Relaxed structures: YMn2O6

In YMn2O6, one Mn atom in 6 was replaced by V, Zn or Cd. All runs used one cell of 27 atoms, in which the atoms and the lattice relaxed.

V substituting for Mn in YMn2O6 (P-31m), 1 in 6, spin-polarized, relaxed in r2SCAN:
{"group": "R32", "cell": {"a": 8.481, "c": 14.583}, "sites": [["Mn", "6c", 0, 0, 0.1659], ["Mn", "9e", 0, 0.3361, 0.5], ["O", "18f", 0.0841, 0.2085, 0.5719], ["O", "18f", 0.0888, 0.2108, 0.2366], ["O", "18f", 0.0891, 0.2112, 0.9048], ["V", "3b", 0, 0, 0.5], ["Y", "9d", 0, 0.6657, 0]]}

V substituting for Mn in YMn2O6 (P-31m), 1 in 6, spin-polarized, relaxed in PBEsol:
{"group": "R32", "cell": {"a": 8.443, "c": 14.497}, "sites": [["Mn", "6c", 0, 0, 0.166], ["Mn", "9e", 0, 0.3362, 0.5], ["O", "18f", 0.0846, 0.2095, 0.5721], ["O", "18f", 0.0883, 0.2105, 0.237], ["O", "18f", 0.0892, 0.211, 0.9048], ["V", "3b", 0, 0, 0.5], ["Y", "9d", 0, 0.6658, 0]]}

Zn substituting for Mn in YMn2O6 (P-31m), 1 in 6, spin-polarized, relaxed in r2SCAN:
{"group": "R32", "cell": {"a": 8.535, "c": 14.501}, "sites": [["Mn", "6c", 0, 0, 0.3348], ["Mn", "9d", 0, 0.3354, 0], ["O", "18f", 0.0814, 0.2068, 0.7381], ["O", "18f", 0.0881, 0.2252, 0.0738], ["O", "18f", 0.0951, 0.2112, 0.4034], ["Y", "9e", 0, 0.6582, 0.5], ["Zn", "3a", 0, 0, 0]]}

Zn substituting for Mn in YMn2O6 (P-31m), 1 in 6, spin-polarized, relaxed in PBEsol:
{"group": "R32", "cell": {"a": 8.503, "c": 14.361}, "sites": [["Mn", "6c", 0, 0, 0.3355], ["Mn", "9d", 0, 0.3324, 0], ["O", "18f", 0.0769, 0.2053, 0.739], ["O", "18f", 0.0891, 0.2315, 0.0749], ["O", "18f", 0.0975, 0.21, 0.4021], ["Y", "9e", 0, 0.6588, 0.5], ["Zn", "3a", 0, 0, 0]]}

Cd substituting for Mn in YMn2O6 (P-31m), 1 in 6, spin-polarized, relaxed in r2SCAN:
{"group": "R32", "cell": {"a": 8.663, "c": 14.401}, "sites": [["Cd", "3b", 0, 0, 0.5], ["Mn", "6c", 0, 0, 0.1652], ["Mn", "9e", 0, 0.3465, 0.5], ["O", "18f", 0.0766, 0.2031, 0.2388], ["O", "18f", 0.0897, 0.5141, 0.2439], ["O", "18f", 0.1026, 0.211, 0.9027], ["Y", "9d", 0, 0.6534, 0]]}

Cd substituting for Mn in YMn2O6 (P-31m), 1 in 6, spin-polarized, relaxed in PBEsol:
{"group": "R32", "cell": {"a": 8.642, "c": 14.211}, "sites": [["Cd", "3b", 0, 0, 0.5], ["Mn", "6c", 0, 0, 0.1674], ["Mn", "9e", 0, 0.3434, 0.5], ["O", "18f", 0.0712, 0.2024, 0.242], ["O", "18f", 0.0819, 0.5092, 0.2438], ["O", "18f", 0.1037, 0.8954, 0.8996], ["Y", "9d", 0, 0.6585, 0]]}
